Relaxed structures: CsRb3Au4

The amount of Cd in CsRb3Au4 was varied, by putting it in place of one Au atom in cells of 32, 16 and 8 atoms. In each cell the atoms and the lattice relaxed.

CsRb3Au4 (P4/mmm), relaxed in AM05 (ABINIT):
{"group": "P4/mmm", "cell": {"a": 5.901, "c": 8.349}, "sites": [["Au", "4i", 0, 0.5, 0.2568], ["Cs", "1c", 0.5, 0.5, 0], ["Rb", "1a", 0, 0, 0], ["Rb", "1b", 0, 0, 0.5], ["Rb", "1d", 0.5, 0.5, 0.5]]}

CsRb3Au4 (P4/mmm), relaxed in rSCAN (VASP):
{"group": "P4/mmm", "cell": {"a": 5.87, "c": 8.295}, "sites": [["Au", "4i", 0, 0.5, 0.2593], ["Cs", "1c", 0.5, 0.5, 0], ["Rb", "1a", 0, 0, 0], ["Rb", "1b", 0, 0, 0.5], ["Rb", "1d", 0.5, 0.5, 0.5]]}

CsRb3Au4 (P4/mmm), relaxed in PBE (CP2K):
{"group": "P4/mmm", "cell": {"a": 6.032, "c": 8.529}, "sites": [["Au", "4i", 0, 0.5, 0.2582], ["Cs", "1c", 0.5, 0.5, 0], ["Rb", "1a", 0, 0, 0], ["Rb", "1b", 0, 0, 0.5], ["Rb", "1d", 0.5, 0.5, 0.5]]}

Cd substituting for Au in CsRb3Au4 (P4/mmm), 6.25% Cd, relaxed in LDA (VASP):
32
Lattice="9.0208 2.7916 5.7823 -0.375 9.4354 5.7823 -9.0208 -2.7916 5.7823" pbc="T T T"
Au 1.149 1.789 2.787
Rb -0.15 4.771 3.226
Rb -6.521 0.119 5.782
Au -3.168 0.502 5.782
Au 5.322 2.543 5.782
Au -1.517 2.837 5.782
Rb 8.867 2.798 5.782
Rb 1.994 3.128 5.782
Rb 4.38 5.971 5.782
Rb -2.414 6.245 5.782
Au 1.143 6.599 5.782
Rb -0.15 4.771 8.338
Cs 6.626 4.388 8.514
Au 5.626 7.793 8.57
Au -5.932 1.602 8.664
Au 3.089 4.394 8.683
Au -1.585 7.699 8.683
Cs -2.395 1.596 8.833
Au 1.149 1.789 8.777
Au -3.394 5.002 8.777
Rb -4.907 8.01 8.834
Cs 1.984 7.788 8.869
Cd -0.951 3.638 11.565
Au 0.637 5.883 11.565
Au -6.218 6.155 11.565
Rb 4.193 6.23 11.565
Rb -2.787 6.649 11.565
Rb -0.222 9.352 11.565
Au 3.307 9.659 11.565
Cs 1.984 7.788 14.26
Rb -4.907 8.01 14.296
Au -1.585 7.699 14.446

Cd substituting for Au in CsRb3Au4 (P4/mmm), 12.5% Cd, relaxed in LDA (VASP):
16
Lattice="4.734 -3.3474 -5.8207 -4.734 3.3474 -5.8207 4.3397 6.1373 5.8207" pbc="T T T"
Au 1.255 1.774 -8.731
Cd 3.637 0.123 -5.821
Au -1.294 3.191 -5.821
Rb 2.024 3.249 -5.821
Rb -0.169 4.781 -3.122
Au 1.255 1.774 -2.91
Au 3.09 4.37 -2.91
Cs 1.936 7.76 -2.786
Rb 4.565 1.434 -2.699
Rb 2.389 2.991 0
Au 5.782 3.156 0
Au 0.556 5.807 0
Rb 4.214 6.154 0
Rb -0.337 9.372 0
Cs 1.936 7.76 2.786
Au 3.09 4.37 2.91

Cd substituting for Au in CsRb3Au4 (P4/mmm), 12.5% Cd, relaxed in PBE (CP2K):
16
Lattice="5.0211 -3.5505 -6.14 -5.0211 3.5505 -6.14 4.8425 6.8484 6.14" pbc="T T T"
Au 1.277 1.806 -9.21
Cd 3.982 0.305 -6.14
Au -1.314 3.468 -6.14
Rb 2.286 3.604 -6.14
Rb -0.056 5.247 -3.285
Au 1.277 1.806 -3.07
Au 3.585 5.07 -3.07
Cs 2.3 8.578 -2.966
Rb 4.965 1.696 -2.855
Rb 2.636 3.356 0
Au 6.248 3.51 0
Au 0.696 6.31 0
Rb 4.764 6.854 0
Rb -0.147 10.326 0
Cs 2.3 8.578 2.966
Au 3.585 5.07 3.07

Cd substituting for Au in CsRb3Au4 (P4/mmm), 25% Cd, relaxed in LDA (VASP):
8
Lattice="-4.8629 3.4386 0 0 0 5.9701 4.3041 6.087 0" pbc="T T T"
Rb 2.212 3.129 0
Cd -1.139 3.546 0
Au 0.573 5.968 0
Rb 4.247 6.006 0
Au 1.299 1.837 2.985
Au 3.018 4.268 2.985
Rb -0.231 4.831 2.985
Cs 1.816 7.726 2.985

Cd substituting for Au in CsRb3Au4 (P4/mmm), 25% Cd, relaxed in rSCAN (VASP):
8
Lattice="-5.0395 3.5634 0 0 0 6.1688 4.6255 6.5415 0" pbc="T T T"
Rb 2.384 3.371 0
Cd -1.114 3.769 0
Au 0.663 6.282 0
Rb 4.562 6.451 0
Au 1.294 1.83 3.084
Au 3.357 4.747 3.084
Rb -0.141 5.146 3.084
Cs 2.045 8.238 3.084
